Relaxed structures: Mo2SSe3

In Mo2SSe3, one Mo atom in 8 (next to 6 Se) was replaced by Nb, W or Bi. All runs used one cell of 24 atoms, in which the atoms and the lattice relaxed.

Nb substituting for Mo (next to 6 Se) in Mo2SSe3 (P3m1), 1 in 8, spin-polarized, relaxed in PBE+D3(BJ) (GPAW):
{"group": "P3m1", "cell": {"a": 6.528, "c": 12.428}, "sites": [["Mo", "1c", "2/3", "1/3", 0.7423], ["Mo", "3d", 0.0014, 0.5007, 0.2527], ["Mo", "3d", 0.1667, 0.3334, 0.7425], ["Nb", "1a", 0, 0, 0.2527], ["S", "1a", 0, 0, 0.6211], ["S", "3d", 0.0002, 0.5001, 0.6211], ["Se", "1a", 0, 0, 0.8787], ["Se", "1c", "2/3", "1/3", 0.1185], ["Se", "1c", "2/3", "1/3", 0.3867], ["Se", "3d", 0.1685, 0.3371, 0.3891], ["Se", "3d", 0.1686, 0.3372, 0.116], ["Se", "3d", 0.5001, 0.0001, 0.8787]]}

W substituting for Mo (next to 6 Se) in Mo2SSe3 (P3m1), 1 in 8, relaxed in PBE+D3(BJ) (GPAW):
{"group": "P3m1", "cell": {"a": 6.486, "c": 12.547}, "sites": [["Mo", "1c", "2/3", "1/3", 0.7427], ["Mo", "3d", 0.1667, 0.3334, 0.7427], ["Mo", "3d", 0.5004, 0.0008, 0.2524], ["S", "1a", 0, 0, 0.6215], ["S", "3d", 0.5, 0, 0.6216], ["Se", "1a", 0, 0, 0.8781], ["Se", "1c", "2/3", "1/3", 0.1179], ["Se", "1c", "2/3", "1/3", 0.3872], ["Se", "3d", 0.1669, 0.3338, 0.118], ["Se", "3d", 0.1669, 0.3338, 0.3872], ["Se", "3d", 0.5, 0, 0.8781], ["W", "1a", 0, 0, 0.2525]]}

Bi substituting for Mo (next to 6 Se) in Mo2SSe3 (P3m1), 1 in 8, relaxed in PBE+D3(BJ) (GPAW):
{"group": "P3m1", "cell": {"a": 6.597, "c": 12.654}, "sites": [["Bi", "1a", 0, 0, 0.2535], ["Mo", "1c", "2/3", "1/3", 0.7425], ["Mo", "3d", 0.0049, 0.5024, 0.2523], ["Mo", "3d", 0.1667, 0.3333, 0.7428], ["S", "1a", 0, 0, 0.624], ["S", "3d", 0.5004, 0.0007, 0.6241], ["Se", "1a", 0, 0, 0.8757], ["Se", "1c", "2/3", "1/3", 0.1234], ["Se", "1c", "2/3", "1/3", 0.3813], ["Se", "3d", 0.1846, 0.3692, 0.1082], ["Se", "3d", 0.1858, 0.3716, 0.3971], ["Se", "3d", 0.5006, 0.0011, 0.8755]]}
